Relaxed structures: In2NP

One point defect at a time was put into In2NP: In vacancy (next to 4 P); In interstitial. The perfect cell has 24 atoms. Its lattice was held, and the atoms relaxed.

A neutral In vacancy (next to 4 P) in In2NP (Pmm2), 24-atom cell, spin-polarized, relaxed in r2SCAN:
23
Lattice="-3.8387 0 -5.3134 3.8387 0 -5.3134 0 -11.8121 0" pbc="T T T"
In 0.091 -5.91 -10.436
In -1.817 -7.612 -7.783
In -1.817 -4.207 -7.783
In 2.003 -7.609 -7.719
In 2.003 -4.211 -7.719
P 0.174 -0.004 -6.821
N 0.08 -7.63 -6.525
N 0.08 -4.19 -6.525
In 0.161 -9.561 -5.457
In 0.161 -2.258 -5.457
In 0.096 -5.91 -5.092
P -1.872 -9.859 -3.893
P 2.073 -9.778 -3.868
N -1.838 -5.91 -3.852
N 2.023 -5.91 -3.874
P -1.872 -1.961 -3.893
P 2.073 -2.042 -3.868
P -1.827 -0.004 -2.735
In 1.447 -0.004 -2.282
N 0.099 -7.623 -1.251
N 0.099 -4.197 -1.251
In 0.11 -9.654 -0.335
In 0.11 -2.166 -0.335

A neutral In vacancy (next to 4 P) in In2NP (Pmm2), 24-atom cell, spin-polarized, relaxed in PBEsol:
23
Lattice="-3.8199 0 -5.2917 3.8199 0 -5.2917 0 -11.7756 0" pbc="T T T"
In 0.089 -5.892 -10.394
In -1.807 -7.588 -7.749
In 1.99 -7.586 -7.695
In -1.807 -4.195 -7.749
In 1.99 -4.197 -7.695
P 0.161 -0.004 -6.804
N 0.082 -7.609 -6.5
N 0.082 -4.174 -6.5
In 0.171 -9.535 -5.439
In 0.171 -2.248 -5.439
In 0.098 -5.892 -5.072
P -1.857 -9.838 -3.879
N 2.015 -5.892 -3.859
P -1.857 -1.945 -3.879
P 2.072 -9.763 -3.834
N -1.83 -5.892 -3.844
P 2.072 -2.02 -3.834
P -1.803 -0.004 -2.719
In 1.403 -0.004 -2.269
N 0.098 -7.606 -1.247
N 0.098 -4.178 -1.247
In 0.101 -9.62 -0.331
In 0.101 -2.163 -0.331

A neutral In interstitial in In2NP (Pmm2), 24-atom cell, relaxed in r2SCAN:
{"group": "Amm2", "cell": {"a": 11.812, "b": 7.677, "c": 10.627}, "sites": [["In", "2a", 0, 0, 0.3748], ["In", "4c", 0.3597, 0, 0.0165], ["In", "4c", 0.3622, 0, 0.4969], ["In", "4d", 0, 0.2314, 0.0987], ["In", "4e", 0.5, 0.2434, 0.7555], ["In", "8f", 0.2137, 0.2192, 0.7905], ["N", "2b", 0.5, 0, 0.1506], ["N", "2b", 0.5, 0, 0.6368], ["N", "8f", 0.3662, 0.2402, 0.8976], ["P", "4c", 0.1698, 0, 0.6009], ["P", "4c", 0.1773, 0, 0.1591], ["P", "4d", 0, 0.1444, 0.8571]]}

A neutral In interstitial in In2NP (Pmm2), 24-atom cell, relaxed in PBEsol:
{"group": "Amm2", "cell": {"a": 11.776, "b": 7.64, "c": 10.583}, "sites": [["In", "2a", 0, 0, 0.3705], ["In", "4c", 0.3594, 0, 0.0174], ["In", "4c", 0.3615, 0, 0.4988], ["In", "4d", 0, 0.233, 0.0968], ["In", "4e", 0.5, 0.2438, 0.7564], ["In", "8f", 0.2138, 0.2201, 0.7907], ["N", "2b", 0.5, 0, 0.1515], ["N", "2b", 0.5, 0, 0.6383], ["N", "8f", 0.366, 0.2407, 0.8988], ["P", "4c", 0.1672, 0, 0.6013], ["P", "4c", 0.1757, 0, 0.1573], ["P", "4d", 0, 0.1442, 0.855]]}
